Relaxed structures: LaAg9Zn3

One point defect at a time was put into LaAg9Zn3: Zn vacancy (next to 10 Ag); Zn-on-Ag antisite (14-fold site); Zn interstitial. The perfect cell has 26 atoms. Its lattice was held, and the atoms relaxed.

LaAg9Zn3 (P-1), relaxed in r2SCAN:
{"group": "P-1", "cell": {"a": 5.265, "b": 7.033, "c": 7.22, "alpha": 83.18, "beta": 68.61, "gamma": 70.99}, "sites": [["Ag", "1c", 0, 0.5, 0], ["Ag", "2i", 0.0258, 0.3454, 0.642], ["Ag", "2i", 0.2968, 0.2175, 0.2214], ["Ag", "2i", 0.3326, 0.6545, 0.6422], ["Ag", "2i", 0.4813, 0.7825, 0.2217], ["La", "1a", 0, 0, 0], ["Zn", "1b", 0, 0, 0.5], ["Zn", "1e", 0.5, 0.5, 0], ["Zn", "1f", 0.5, 0, 0.5]]}

LaAg9Zn3 (P-1), relaxed in PBEsol:
{"group": "P-1", "cell": {"a": 5.217, "b": 6.957, "c": 7.139, "alpha": 83.1, "beta": 68.57, "gamma": 70.8}, "sites": [["Ag", "1c", 0, 0.5, 0], ["Ag", "2i", 0.024, 0.3459, 0.6423], ["Ag", "2i", 0.2959, 0.2171, 0.2211], ["Ag", "2i", 0.334, 0.654, 0.6424], ["Ag", "2i", 0.4826, 0.783, 0.2213], ["La", "1a", 0, 0, 0], ["Zn", "1b", 0, 0, 0.5], ["Zn", "1e", 0.5, 0.5, 0], ["Zn", "1f", 0.5, 0, 0.5]]}

A neutral Zn vacancy (next to 10 Ag) in LaAg9Zn3 (P-1), 26-atom cell, relaxed in r2SCAN:
25
Lattice="2.6327 -6.7228 -0.0059 2.99 0 6.6429 -7.5407 0 6.6666" pbc="T T T"
Zn 1.316 -3.361 -0.003
La 0 0 0
Ag 2.602 -4.276 2.283
Ag -0.014 -2.46 2.289
Zn -3.77 0 3.333
Ag -1.061 -0.014 3.288
Ag 0.356 -4.348 4.349
Ag -2.29 -2.389 4.353
Ag 3.051 -5.279 5.112
Ag 0.422 -1.484 5.106
Ag -2.261 -5.233 5.229
Ag -4.896 -1.452 5.252
Zn 1.673 -3.37 6.617
Zn -3.591 -3.352 6.686
Zn -0.959 -3.361 6.652
La -2.275 0 6.655
Ag 2.978 -5.271 8.051
Ag 0.343 -1.49 8.074
Ag -2.34 -5.239 8.198
Ag -4.969 -1.443 8.192
Ag 0.372 -4.334 8.95
Ag -2.274 -2.374 8.954
Ag -0.857 -6.709 10.016
Ag -1.904 -4.262 11.014
Ag -4.52 -2.446 11.021

A neutral Zn vacancy (next to 10 Ag) in LaAg9Zn3 (P-1), 26-atom cell, relaxed in PBEsol:
25
Lattice="2.6085 -6.6449 -0.0095 2.9534 0 6.5593 -7.4807 0 6.5973" pbc="T T T"
Zn 1.304 -3.322 -0.005
La 0 0 0
Ag 2.579 -4.228 2.254
Ag -0.014 -2.438 2.262
Ag -1.048 -0.018 3.239
Zn -3.74 0 3.299
Ag 0.341 -4.308 4.291
Ag -2.285 -2.356 4.3
Ag 3.018 -5.223 5.044
Ag 0.408 -1.47 5.045
Ag -2.255 -5.17 5.176
Ag -4.865 -1.429 5.204
Zn 1.648 -3.342 6.532
Zn -3.567 -3.303 6.616
Zn -0.959 -3.322 6.574
La -2.264 0 6.578
Ag 2.946 -5.216 7.944
Ag 0.336 -1.475 7.971
Ag -2.327 -5.175 8.102
Ag -4.937 -1.422 8.103
Ag 0.366 -4.289 8.848
Ag -2.26 -2.337 8.856
Ag -0.87 -6.627 9.908
Ag -1.905 -4.207 10.885
Ag -4.498 -2.417 10.893

A neutral Zn-on-Ag antisite (14-fold site) in LaAg9Zn3 (P-1), 26-atom cell, relaxed in r2SCAN:
26
Lattice="2.6327 -6.7228 -0.0059 2.99 0 6.6429 -7.5407 0 6.6666" pbc="T T T"
Zn 2.614 -4.355 2.253
Ag 0.02 -2.391 2.313
Ag 1.519 -6.677 3.3
Zn -3.761 0 3.349
Zn 1.497 -0.007 3.325
Ag 0.359 -4.296 4.365
Ag -2.294 -2.39 4.351
Ag -2.254 -5.223 5.214
Ag 3.01 -5.24 5.211
Ag -4.91 -1.496 5.224
Ag 0.367 -1.482 5.204
Zn 1.679 -3.351 6.647
Zn 4.303 -3.362 6.64
Zn -3.601 -3.368 6.665
Zn -0.959 -3.356 6.661
La -2.284 -0.002 6.655
Ag -2.336 -5.211 8.13
Ag 2.988 -5.206 8.11
Ag -4.91 -1.524 8.133
Ag 0.357 -1.475 8.099
Ag 0.37 -4.312 8.947
Ag -2.237 -2.392 8.963
Ag -3.414 0.001 9.989
Ag -4.585 -2.508 10.909
Ag -1.931 -4.311 11.008
La -4.542 -0.018 13.282

A neutral Zn-on-Ag antisite (14-fold site) in LaAg9Zn3 (P-1), 26-atom cell, relaxed in PBEsol:
26
Lattice="2.6085 -6.6449 -0.0095 2.9534 0 6.5593 -7.4807 0 6.5973" pbc="T T T"
Zn 2.593 -4.299 2.245
Ag 0.025 -2.362 2.284
Zn -1.12 -6.636 3.304
Ag 1.502 -6.604 3.26
Zn 1.485 -0.024 3.288
Ag 0.335 -4.251 4.309
Ag -2.284 -2.363 4.299
Ag 2.969 -5.184 5.145
Ag 0.347 -1.467 5.147
Ag -2.251 -5.167 5.162
Ag -4.875 -1.475 5.165
Zn 4.254 -3.321 6.547
Zn -3.578 -3.328 6.586
Zn -0.962 -3.318 6.587
Zn 1.653 -3.315 6.564
La -2.272 -0.001 6.58
Ag -2.323 -5.154 8.036
Ag 2.958 -5.148 8.002
Ag -4.87 -1.497 8.028
Ag 0.35 -1.454 7.999
Ag 0.363 -4.263 8.843
Ag -2.222 -2.362 8.862
Ag -0.785 -6.643 9.861
Ag -4.563 -2.466 10.789
Ag -1.937 -4.265 10.875
La -4.521 -0.021 13.127

A neutral Zn interstitial in LaAg9Zn3 (P-1), 26-atom cell, relaxed in r2SCAN:
27
Lattice="2.6327 -6.7228 -0.0059 2.99 0 6.6429 -7.5407 0 6.6666" pbc="T T T"
Zn 1.277 -3.406 0.074
Ag 2.449 -4.323 2.297
Ag 0.084 -2.265 2.584
Zn -0.752 -4.669 3.032
Zn 1.391 -0.06 3.346
Ag 1.305 -6.594 3.452
Ag -2.282 -2.446 4.425
Ag 2.846 -2.364 4.354
Ag 3.081 -5.099 5.017
Ag 0.581 -4.007 4.951
Ag -2.219 -5.266 5.236
Ag -4.994 -1.574 5.294
Ag 0.286 -1.263 5.439
Zn -3.675 -3.405 6.712
Zn -1.135 -3.264 6.75
La -7.459 -0.132 6.669
La -2.419 -0.047 6.746
Zn 1.798 -3.435 7.118
Ag 3.064 -5.741 7.61
Ag -2.506 -5.287 8.138
Ag -4.946 -1.511 8.161
Ag 0.362 -1.64 8.253
Ag -0.091 -4.272 8.951
Ag -2.401 -2.459 9.051
Ag -0.867 -6.719 10.043
Zn -0.913 -0.338 10.029
Ag -1.89 -4.326 11.114

A neutral Zn interstitial in LaAg9Zn3 (P-1), 26-atom cell, relaxed in PBEsol:
27
Lattice="2.6085 -6.6449 -0.0095 2.9534 0 6.5593 -7.4807 0 6.5973" pbc="T T T"
Zn 1.264 -3.363 0.074
Ag 2.427 -4.274 2.265
Ag 0.094 -2.219 2.559
Zn -0.74 -4.601 2.972
Zn 1.372 -0.039 3.311
Ag 1.28 -6.51 3.424
Ag 2.804 -2.331 4.297
Ag -2.265 -2.421 4.374
Ag 0.559 -3.956 4.894
Ag 3.034 -5.023 4.959
Ag -2.198 -5.208 5.167
Ag -4.954 -1.548 5.234
Ag 0.272 -1.239 5.386
Zn -3.65 -3.362 6.632
La -7.396 -0.136 6.586
Zn -1.135 -3.221 6.676
La -2.401 -0.042 6.673
Zn 1.774 -3.422 7.044
Ag 3.048 -5.706 7.508
Ag -2.496 -5.236 8.024
Ag -4.909 -1.485 8.064
Ag 0.363 -1.642 8.167
Ag -0.115 -4.235 8.857
Ag -2.398 -2.439 8.949
Zn -0.924 -0.329 9.889
Ag -3.486 -0.001 9.935
Ag -1.898 -4.28 10.987
